Relaxed structures: Ga3AlP3As

Biaxial strain was applied to Ga3AlP3As in the (11-20) plane. Positive strain is tensile. Indices refer to the conventional cell of the ordered crystal (R3m). The atoms and the rest of the lattice relaxed, so that the only stress is the imposed one.

Ga3AlP3As (R3m), -1.5% biaxial strain in the (11-20) plane, relaxed in PBEsol (VASP):
{"group": "Cm", "cell": {"a": 6.633, "b": 3.923, "c": 12.707, "beta": 100.02}, "sites": [["Al", "2a", 0.2496, 0.5, 0.2447], ["As", "2a", 0.4361, 0, 0.3132], ["Ga", "2a", 0.0001, 0, 0.998], ["Ga", "2a", 0.0038, 0.5, 0.5067], ["Ga", "2a", 0.252, 0, 0.7523], ["P", "2a", 0.1843, 0.5, 0.0577], ["P", "2a", 0.1878, 0, 0.5658], ["P", "2a", 0.4362, 0.5, 0.8116]]}

Ga3AlP3As (R3m), -3% biaxial strain in the (11-20) plane, relaxed in PBEsol (VASP):
{"group": "Cm", "cell": {"a": 6.532, "b": 3.964, "c": 12.513, "beta": 100.02}, "sites": [["Al", "2a", 0.2508, 0.5, 0.2452], ["As", "2a", 0.4334, 0, 0.3127], ["Ga", "2a", 0.0011, 0, 0.9986], ["Ga", "2a", 0.0067, 0.5, 0.5073], ["Ga", "2a", 0.2538, 0, 0.7529], ["P", "2a", 0.182, 0.5, 0.0571], ["P", "2a", 0.1875, 0, 0.5653], ["P", "2a", 0.4347, 0.5, 0.811]]}

Ga3AlP3As (R3m), -4.5% biaxial strain in the (11-20) plane, relaxed in PBEsol (VASP):
{"group": "Cm", "cell": {"a": 6.431, "b": 4.01, "c": 12.32, "beta": 100.02}, "sites": [["Al", "2a", 0.2524, 0.5, 0.2458], ["As", "2a", 0.4304, 0, 0.312], ["Ga", "2a", 0.002, 0, 0.9993], ["Ga", "2a", 0.0102, 0.5, 0.5079], ["Ga", "2a", 0.2558, 0, 0.7537], ["P", "2a", 0.179, 0.5, 0.0564], ["P", "2a", 0.1872, 0, 0.5646], ["P", "2a", 0.4329, 0.5, 0.8104]]}

Ga3AlP3As (R3m), -4.5% biaxial strain in the (11-20) plane, other dimensions held, relaxed in PBEsol (VASP):
{"group": "Cm", "cell": {"a": 6.431, "b": 3.888, "c": 12.32, "beta": 100.02}, "sites": [["Al", "2a", 0.2505, 0.5, 0.245], ["As", "2a", 0.4333, 0, 0.313], ["Ga", "2a", 0.0009, 0, 0.9986], ["Ga", "2a", 0.0076, 0.5, 0.5076], ["Ga", "2a", 0.2539, 0, 0.7531], ["P", "2a", 0.1814, 0.5, 0.0567], ["P", "2a", 0.188, 0, 0.5652], ["P", "2a", 0.4344, 0.5, 0.8109]]}
